Relaxed structures: ZrSnS2Te2

One point defect at a time was put into ZrSnS2Te2: S vacancy; S-on-Sn antisite; H interstitial. The perfect cell has 24 atoms. Its lattice was held, and the atoms relaxed.

A neutral S vacancy in ZrSnS2Te2 (P-3m1), 24-atom cell, relaxed in r2SCAN+D3(BJ) (VASP):
{"group": "P3m1", "cell": {"a": 7.727, "c": 12.829}, "sites": [["S", "1c", "2/3", "1/3", 0.6369], ["S", "3d", 0.1575, 0.3151, 0.5873], ["S", "3d", 0.5005, 0.0011, 0.3913], ["Sn", "1b", "1/3", "2/3", 0.0062], ["Sn", "3d", 0.3324, 0.1662, 0.9999], ["Te", "1a", 0, 0, 0.8554], ["Te", "1c", "2/3", "1/3", 0.1423], ["Te", "3d", 0.0061, 0.5031, 0.8588], ["Te", "3d", 0.1644, 0.3287, 0.1466], ["Zr", "1b", "1/3", "2/3", 0.4963], ["Zr", "3d", 0.3845, 0.1923, 0.5063]]}

A neutral S vacancy in ZrSnS2Te2 (P-3m1), 24-atom cell, relaxed in rev-vdW-DF2 (VASP):
{"group": "P3m1", "cell": {"a": 7.688, "c": 12.815}, "sites": [["S", "1c", "2/3", "1/3", 0.6361], ["S", "3d", 0.1579, 0.3158, 0.5908], ["S", "3d", 0.5007, 0.0014, 0.3899], ["Sn", "1b", "1/3", "2/3", 0.0122], ["Sn", "3d", 0.332, 0.166, 0.9973], ["Te", "1a", 0, 0, 0.8473], ["Te", "1c", "2/3", "1/3", 0.1448], ["Te", "3d", 0.0128, 0.5064, 0.8535], ["Te", "3d", 0.1611, 0.3223, 0.1523], ["Zr", "1b", "1/3", "2/3", 0.4954], ["Zr", "3d", 0.3812, 0.1906, 0.5069]]}

A neutral S-on-Sn antisite in ZrSnS2Te2 (P-3m1), 24-atom cell, relaxed in r2SCAN+D3(BJ) (VASP):
{"group": "P-3m1", "cell": {"a": 7.727, "c": 12.829}, "sites": [["S", "1a", 0, 0, 0], ["S", "2d", "1/3", "2/3", 0.6065], ["S", "6i", 0.1668, 0.3336, 0.3945], ["Sn", "3e", 0, 0.5, 0], ["Te", "2d", "1/3", "2/3", 0.1441], ["Te", "6i", 0.1574, 0.3147, 0.8605], ["Zr", "1b", 0, 0, 0.5], ["Zr", "3f", 0, 0.5, 0.5]]}

A neutral S-on-Sn antisite in ZrSnS2Te2 (P-3m1), 24-atom cell, relaxed in rev-vdW-DF2 (VASP):
{"group": "P-3m1", "cell": {"a": 7.688, "c": 12.815}, "sites": [["S", "1a", 0, 0, 0], ["S", "2d", "1/3", "2/3", 0.6088], ["S", "6i", 0.1668, 0.3337, 0.3926], ["Sn", "3e", 0, 0.5, 0], ["Te", "2d", "1/3", "2/3", 0.1495], ["Te", "6i", 0.1563, 0.3126, 0.8565], ["Zr", "1b", 0, 0, 0.5], ["Zr", "3f", 0, 0.5, 0.5]]}

A neutral H interstitial in ZrSnS2Te2 (P-3m1), 24-atom cell, relaxed in r2SCAN+D3(BJ) (VASP):
25
Lattice="3.8634 -6.6917 0 3.8634 6.6917 0 0 0 12.8294" pbc="T T T"
Sn 7.633 -0.059 0.061
Sn 5.729 3.333 0.15
Te 5.743 -1.257 1.838
Te 3.848 -4.493 1.882
Te 1.978 -1.001 1.865
Te 3.809 2.359 2.127
H 4.698 0.897 2.192
S 3.869 -2.195 5.121
S 5.801 1.15 5.121
S 1.938 1.153 5.126
S 3.867 4.505 5.129
Zr 3.866 -6.658 6.473
Zr 1.935 -3.309 6.477
Zr 5.799 -3.307 6.483
Zr 3.868 0.032 6.479
S 3.864 -4.427 7.829
S 1.937 -1.081 7.832
S 5.8 -1.077 7.841
S 3.868 2.266 7.831
Te 3.768 -2.401 10.908
Te 1.802 0.983 10.919
Te 5.715 1.131 11.073
Te 3.835 4.387 11.066
Sn 3.779 -0.197 12.62
Sn 5.684 -3.48 12.712

A neutral H interstitial in ZrSnS2Te2 (P-3m1), 24-atom cell, relaxed in rev-vdW-DF2 (VASP):
25
Lattice="3.844 -6.658 0 3.844 6.658 0 0 0 12.8154" pbc="T T T"
Sn 7.445 -0.136 0.032
Sn 1.988 -3.281 0.234
Te 5.538 -1.344 1.897
Te 3.94 -4.584 1.969
Te 1.867 -0.9 1.966
Te 3.889 2.397 2.223
H 4.67 0.837 2.291
S 3.86 -2.178 5.085
S 1.94 1.157 5.097
S 5.785 1.153 5.092
S 3.856 4.489 5.1
Zr 3.852 -6.62 6.457
Zr 1.936 -3.287 6.475
Zr 5.778 -3.28 6.471
Zr 3.862 0.034 6.462
S 3.855 -4.395 7.837
S 1.94 -1.068 7.834
S 3.857 2.259 7.838
S 5.78 -1.063 7.853
Te 3.853 -2.304 10.849
Te 1.615 0.874 10.759
Te 5.635 1.26 10.949
Te 3.923 4.26 10.955
Sn 3.682 -0.061 12.598
Sn 1.872 3.101 12.658
